Relaxed structures: HfPt2Ag

In HfPt2Ag, every Hf atom was replaced by Zr, Nb or Ta. Each began in the structure of HfPt2Ag, and the atoms and the lattice relaxed within its symmetry.

HfPt2Ag (P4/mmm), relaxed in r2SCAN+SOC (our DFT code):
{"group": "P4/mmm", "cell": {"a": 3.437, "c": 5.731}, "sites": [["Ag", "1b", 0, 0, 0.5], ["Hf", "1a", 0, 0, 0], ["Pt", "2h", 0.5, 0.5, 0.2495]]}

HfPt2Ag (P4/mmm), relaxed in mBEEF (VASP):
{"group": "P4/mmm", "cell": {"a": 3.409, "c": 5.669}, "sites": [["Ag", "1b", 0, 0, 0.5], ["Hf", "1a", 0, 0, 0], ["Pt", "2h", 0.5, 0.5, 0.248]]}

HfPt2Ag (P4/mmm), relaxed in HSE06 (our DFT code):
{"group": "P4/mmm", "cell": {"a": 3.436, "c": 5.751}, "sites": [["Ag", "1b", 0, 0, 0.5], ["Hf", "1a", 0, 0, 0], ["Pt", "2h", 0.5, 0.5, 0.2482]]}

ZrPt2Ag (P4/mmm), relaxed in PBEsol (our DFT code):
{"group": "P4/mmm", "cell": {"a": 3.442, "c": 5.683}, "sites": [["Ag", "1b", 0, 0, 0.5], ["Pt", "2h", 0.5, 0.5, 0.2517], ["Zr", "1a", 0, 0, 0]]}

ZrPt2Ag (P4/mmm), relaxed in r2SCAN+SOC (our DFT code):
{"group": "P4/mmm", "cell": {"a": 3.467, "c": 5.72}, "sites": [["Ag", "1b", 0, 0, 0.5], ["Pt", "2h", 0.5, 0.5, 0.2518], ["Zr", "1a", 0, 0, 0]]}

ZrPt2Ag (P4/mmm), relaxed in mBEEF (VASP):
{"group": "P4/mmm", "cell": {"a": 3.448, "c": 5.667}, "sites": [["Ag", "1b", 0, 0, 0.5], ["Pt", "2h", 0.5, 0.5, 0.2517], ["Zr", "1a", 0, 0, 0]]}

ZrPt2Ag (P4/mmm), relaxed in HSE06 (our DFT code):
{"group": "P4/mmm", "cell": {"a": 3.455, "c": 5.743}, "sites": [["Ag", "1b", 0, 0, 0.5], ["Pt", "2h", 0.5, 0.5, 0.2491], ["Zr", "1a", 0, 0, 0]]}

NbPt2Ag (P4/mmm), unstable to distortion according to a learned potential, relaxed in PBEsol (our DFT code):
{"group": "P4/mmm", "cell": {"a": 3.394, "c": 5.582}, "sites": [["Ag", "1b", 0, 0, 0.5], ["Nb", "1a", 0, 0, 0], ["Pt", "2h", 0.5, 0.5, 0.2451]]}

NbPt2Ag (P4/mmm), unstable to distortion according to a learned potential, relaxed in r2SCAN+SOC (our DFT code):
{"group": "P4/mmm", "cell": {"a": 3.414, "c": 5.624}, "sites": [["Ag", "1b", 0, 0, 0.5], ["Nb", "1a", 0, 0, 0], ["Pt", "2h", 0.5, 0.5, 0.245]]}

NbPt2Ag (P4/mmm), unstable to distortion according to a learned potential, relaxed in mBEEF (VASP):
{"group": "P4/mmm", "cell": {"a": 3.39, "c": 5.56}, "sites": [["Ag", "1b", 0, 0, 0.5], ["Nb", "1a", 0, 0, 0], ["Pt", "2h", 0.5, 0.5, 0.2442]]}

NbPt2Ag (P4/mmm), unstable to distortion according to a learned potential, relaxed in HSE06 (our DFT code):
{"group": "P4/mmm", "cell": {"a": 3.404, "c": 5.63}, "sites": [["Ag", "1b", 0, 0, 0.5], ["Nb", "1a", 0, 0, 0], ["Pt", "2h", 0.5, 0.5, 0.2422]]}

TaPt2Ag (P4/mmm), relaxed in PBEsol (our DFT code):
{"group": "P4/mmm", "cell": {"a": 3.382, "c": 5.61}, "sites": [["Ag", "1b", 0, 0, 0.5], ["Pt", "2h", 0.5, 0.5, 0.2437], ["Ta", "1a", 0, 0, 0]]}

TaPt2Ag (P4/mmm), relaxed in r2SCAN+SOC (our DFT code):
{"group": "P4/mmm", "cell": {"a": 3.395, "c": 5.658}, "sites": [["Ag", "1b", 0, 0, 0.5], ["Pt", "2h", 0.5, 0.5, 0.2427], ["Ta", "1a", 0, 0, 0]]}

TaPt2Ag (P4/mmm), relaxed in mBEEF (VASP):
{"group": "P4/mmm", "cell": {"a": 3.371, "c": 5.589}, "sites": [["Ag", "1b", 0, 0, 0.5], ["Pt", "2h", 0.5, 0.5, 0.2419], ["Ta", "1a", 0, 0, 0]]}

TaPt2Ag (P4/mmm), relaxed in HSE06 (our DFT code):
{"group": "P4/mmm", "cell": {"a": 3.388, "c": 5.679}, "sites": [["Ag", "1b", 0, 0, 0.5], ["Pt", "2h", 0.5, 0.5, 0.2404], ["Ta", "1a", 0, 0, 0]]}

TaPt2Ag (P4/mmm), held on the lattice of HfPt2Ag, relaxed in r2SCAN (our DFT code):
{"group": "P4/mmm", "cell": {"a": 3.439, "c": 5.74}, "sites": [["Ag", "1b", 0, 0, 0.5], ["Pt", "2h", 0.5, 0.5, 0.2393], ["Ta", "1a", 0, 0, 0]]}

TaPt2Ag (P4/mmm), held on the lattice of HfPt2Ag, relaxed in PBEsol (our DFT code):
{"group": "P4/mmm", "cell": {"a": 3.418, "c": 5.694}, "sites": [["Ag", "1b", 0, 0, 0.5], ["Pt", "2h", 0.5, 0.5, 0.241], ["Ta", "1a", 0, 0, 0]]}

TaPt2Ag (P4/mmm), held on the lattice of HfPt2Ag, relaxed in r2SCAN+SOC (our DFT code):
{"group": "P4/mmm", "cell": {"a": 3.437, "c": 5.731}, "sites": [["Ag", "1b", 0, 0, 0.5], ["Pt", "2h", 0.5, 0.5, 0.2402], ["Ta", "1a", 0, 0, 0]]}

TaPt2Ag (P4/mmm), held on the lattice of HfPt2Ag, relaxed in mBEEF (VASP):
{"group": "P4/mmm", "cell": {"a": 3.409, "c": 5.669}, "sites": [["Ag", "1b", 0, 0, 0.5], ["Pt", "2h", 0.5, 0.5, 0.2387], ["Ta", "1a", 0, 0, 0]]}

TaPt2Ag (P4/mmm), held on the lattice of HfPt2Ag, relaxed in HSE06 (our DFT code):
{"group": "P4/mmm", "cell": {"a": 3.436, "c": 5.751}, "sites": [["Ag", "1b", 0, 0, 0.5], ["Pt", "2h", 0.5, 0.5, 0.2377], ["Ta", "1a", 0, 0, 0]]}
